Relaxed structures: Nb2MoCrN4

One point defect at a time was put into Nb2MoCrN4: N vacancy (next to 3 Mo and 3 Nb); N vacancy (next to 3 Cr and 3 Nb). The perfect cell has 32 atoms. Its lattice was held, and the atoms relaxed.

Nb2MoCrN4 (Pm), spin-polarized, relaxed in r2SCAN:
{"group": "Pm", "cell": {"a": 5.003, "b": 2.913, "c": 11.151, "beta": 90.04}, "sites": [["Cr", "1a", 0.5005, 0, 0.9993], ["Cr", "1b", 0, 0.5, 0.9993], ["Mo", "1a", 0.5012, 0, 0.7598], ["Mo", "1b", 0.0012, 0.5, 0.7598], ["N", "1a", 0.1643, 0, 0.1095], ["N", "1a", 0.1656, 0, 0.3674], ["N", "1a", 0.8348, 0, 0.6398], ["N", "1a", 0.835, 0, 0.883], ["N", "1b", 0.3348, 0.5, 0.6398], ["N", "1b", 0.335, 0.5, 0.8831], ["N", "1b", 0.6642, 0.5, 0.1096], ["N", "1b", 0.6656, 0.5, 0.3674], ["Nb", "1a", 0.499, 0, 0.2405], ["Nb", "1a", 0.4999, 0, 0.5005], ["Nb", "1b", 0.999, 0.5, 0.2405], ["Nb", "1b", 0.9999, 0.5, 0.5005]]}

Nb2MoCrN4 (started in Pm), spin-polarized, relaxed in PBEsol:
{"group": "Cm", "cell": {"a": 4.951, "b": 2.886, "c": 11.056, "beta": 90.02}, "sites": [["Cr", "2a", 0.4996, 0.5, 0.9981], ["Mo", "2a", 0.4996, 0.5, 0.7611], ["N", "2a", 0.1649, 0.5, 0.8843], ["N", "2a", 0.1658, 0.5, 0.6397], ["N", "2a", 0.3342, 0, 0.3675], ["N", "2a", 0.3352, 0, 0.1093], ["Nb", "2a", 0.0001, 0, 0.5009], ["Nb", "2a", 0.0005, 0, 0.2391]]}

A neutral N vacancy (next to 3 Mo and 3 Nb) in Nb2MoCrN4 (Pm), 32-atom cell, spin-polarized, relaxed in r2SCAN:
31
Lattice="-2.9126 5.0027 0.0017 -2.9126 -5.0027 -0.0017 2.9126 0.0038 11.1515" pbc="T T T"
Cr -4.366 -2.497 0.015
Cr -1.46 -2.497 0.015
Cr -2.913 0.003 0.019
Cr 0 -0.001 0.016
N -4.354 -0.806 1.281
N -1.472 -0.806 1.281
N -2.913 1.659 1.282
N -2.913 -3.319 1.366
Mo -1.437 -2.483 2.672
Mo -2.913 0.006 2.671
Mo 0 -0.002 2.678
Mo -1.476 2.52 2.673
N -1.45 -0.831 4.009
N -2.913 1.681 4.009
N -1.463 4.172 4.01
Nb -1.443 -2.489 5.567
Nb -2.913 -0.006 5.557
Nb 0 -0.02 5.568
Nb -1.47 2.514 5.569
N 0 -1.674 7.041
N -1.455 -4.174 7.052
N -2.913 -1.673 7.055
N -1.457 0.828 7.054
Nb -1.458 -2.509 8.47
Nb -2.913 -0.003 8.471
Nb 0 -0.001 8.474
Nb -1.454 2.493 8.472
N 0 -1.686 9.933
N -1.463 0.827 9.933
N 1.463 0.827 9.933
N 0 3.323 9.956

A neutral N vacancy (next to 3 Mo and 3 Nb) in Nb2MoCrN4 (Pm), 32-atom cell, spin-polarized, relaxed in PBEsol:
31
Lattice="-2.8856 4.951 -0.0008 -2.8856 -4.951 0.0008 2.8856 -0.0019 11.0557" pbc="T T T"
Cr -4.318 -2.469 0.022
Cr -1.454 -2.469 0.022
Cr -2.886 -0.007 0.026
Cr 0 0 0.027
N -4.314 -0.802 1.259
N -1.457 -0.802 1.259
N -2.886 1.644 1.256
N -2.886 -3.288 1.356
Mo -1.423 -2.464 2.633
Mo -2.886 0 2.637
Mo 0 -0.009 2.638
Mo -1.462 2.487 2.632
N -1.437 -0.827 3.979
N -2.886 1.659 3.976
N -1.448 4.124 3.978
Nb -1.424 -2.467 5.521
Nb -2.886 -0.004 5.508
Nb 0 -0.025 5.52
Nb -1.462 2.484 5.52
N -1.443 -4.131 6.993
N -2.886 -1.658 6.992
N 0 -1.658 6.982
N -1.443 0.82 6.993
Nb -1.446 -2.483 8.413
Nb -2.886 -0.004 8.413
Nb 0 -0.001 8.415
Nb -1.439 2.468 8.413
N 0 -1.673 9.848
N -1.451 0.817 9.849
N 1.451 0.817 9.849
N 0 3.288 9.869

A neutral N vacancy (next to 3 Cr and 3 Nb) in Nb2MoCrN4 (Pm), 32-atom cell, spin-polarized, relaxed in r2SCAN:
31
Lattice="-2.9126 5.0027 0.0017 -2.9126 -5.0027 -0.0017 2.9126 0.0038 11.1515" pbc="T T T"
Cr -4.369 -2.431 0.047
Cr -2.909 0 0.02
Cr -0.003 0 0.02
N -2.919 -3.318 1.298
N -4.369 -0.798 1.342
N -1.456 -0.813 1.306
N -2.907 1.685 1.3
Mo -1.456 -2.493 2.675
Mo -2.91 0.013 2.682
Mo -0.002 0.013 2.682
Mo -1.456 2.514 2.686
N -1.456 -0.833 4.01
N -2.915 1.676 4.017
N 0.002 1.676 4.017
N -1.456 4.179 4.018
Nb -1.456 -2.504 5.57
Nb -2.914 -0.004 5.57
Nb 0.001 -0.004 5.57
Nb -1.456 2.5 5.562
N -1.456 -4.182 7.048
N -1.456 0.826 7.044
N -2.908 -1.682 7.052
N -0.005 -1.682 7.052
Nb -1.456 -2.513 8.467
Nb -2.904 -0.019 8.452
Nb -0.008 -0.019 8.452
Nb -1.456 2.492 8.469
N 0.002 -1.679 9.919
N -1.456 0.811 9.923
N -0.002 3.324 9.921
Cr -1.456 2.496 11.151

A neutral N vacancy (next to 3 Cr and 3 Nb) in Nb2MoCrN4 (Pm), 32-atom cell, spin-polarized, relaxed in PBEsol:
31
Lattice="-2.8856 4.951 -0.0008 -2.8856 -4.951 0.0008 2.8856 -0.0019 11.0557" pbc="T T T"
Cr -1.443 -2.458 0.016
Cr -4.328 -2.363 0.06
Cr -5.72 -0.057 0.051
Cr -2.937 -0.057 0.051
N -2.901 -3.299 1.249
N -2.87 1.652 1.248
N -4.328 -0.803 1.301
N -1.443 -0.801 1.256
Mo -1.443 -2.478 2.637
Mo -1.443 2.474 2.648
Mo -2.88 0.006 2.65
Mo -0.005 0.006 2.65
N -1.443 -0.827 3.984
N -2.889 1.654 3.985
N 0.003 1.654 3.985
N -1.443 4.128 3.981
Nb -1.443 -2.48 5.522
Nb -2.888 -0.002 5.522
Nb 0.002 -0.002 5.522
Nb -1.443 2.471 5.51
N -1.443 -4.135 6.998
N -2.883 -1.659 6.99
N -0.003 -1.659 6.99
N -1.443 0.818 6.988
Nb -1.443 -2.479 8.405
Nb -2.879 -0.008 8.403
Nb -0.006 -0.008 8.403
Nb -1.443 2.469 8.41
N -0.007 -1.652 9.839
N -1.443 0.808 9.843
N 0.007 3.299 9.838
